Monoclinic Ir3Ag4Cu from first principles

This crystal was derived from Co3Ag4Cu (P2/m; itself made from Ag by substitution) by replacing Co by Ir.

How was it computed?
The geometry is from r2SCAN (VASP, 500 eV cutoff) under symmetry constraints. Single-point runs followed with MS1 (VASP). Values from PBEsol (VASP) and the machine-learned potential SevenNet-0 follow a separate relaxation.

Computing times, on virtual CPUs of a shared Intel Xeon server
Method | k-points | One run
r2SCAN (VASP) | 8×14×4 | 2.4 min on 16 CPUs
PBEsol (VASP) | 8×14×4 | 2.3 min on 4 CPUs
MS1 (VASP) | 8×14×4 | 6.8 min on 8 CPUs
rSCAN (VASP) | 8×14×4 | 5 min on 8 CPUs
SevenNet-0 | n/a | under 1 s on 1 CPU
One run is the wall time to compute the 8-atom cell from scratch, at fixed geometry with those k-points, plus any analysis of its bands, orbitals and charges, which differs between methods.

Optical values are for the mean permittivity over polarisations, from direct transitions, broadened by 0.1 eV or more, and lack excitons, local fields and phonons. They have a k-mesh of their own (12×20×6), which can leave them a few per cent off. Free electrons have Gaussian fillings of 0.2 eV here, and an assumed damping of 0.1 eV. In tests on known metals, the reflectance of orange or red light was typically 5 points off, but up to 30 in coloured ones such as copper and gold. In tests on known crystals, the index and extinction at 193 nm were typically 0.1 off, and at times 0.6. MS1 is a meta-GGA “made simple”, with one fitted parameter. The density of states is a broadened average over interpolated bands, and can be 20% or more from the value at the Fermi level itself.

What does the calculation predict?
Formation energy (eV/atom): r2SCAN gives 0.426, PBEsol gives 0.427, SevenNet-0 gives 0.404
Volume per atom (Å³): r2SCAN gives 15.49, PBEsol gives 15.05, SevenNet-0 gives 15.96
Reflectance at 589 nm (%): r2SCAN gives 67.5, PBEsol gives 68.3
Refractive index at 589 nm: r2SCAN gives 2.32, PBEsol gives 2.23
Extinction coefficient at 193 nm: r2SCAN gives 1.60, PBEsol gives 1.58
Bulk modulus (GPa): SevenNet-0 gives 159
Density of states at E_F (states/eV per atom): r2SCAN gives 0.97, PBEsol gives 1.04, MS1 gives 1.05

It has no band gap in r2SCAN, and the states at the Fermi level are mainly Ir d.

What is known of its stability?
At 0 K, SevenNet-0 finds no imaginary vibration in a supercell of 64 atoms. In r2SCAN it is unstable against its elements.

Where are the atoms?
The crystal is monoclinic (P2/m). Its primitive cell in extended XYZ format, in Å:
8
Lattice="5.0466 0 0.0557 0 2.6795 0 -0.484 0 9.1587" pbc="T T T"
Ir 1.048 1.34 2.287
Ir 3.514 1.34 6.927
Ir 2.281 1.34 4.607
Cu 2.523 1.34 0.028
Ag 0 0 0
Ag -0.242 0 4.579
Ag 3.503 0 2.26
Ag 1.06 0 6.954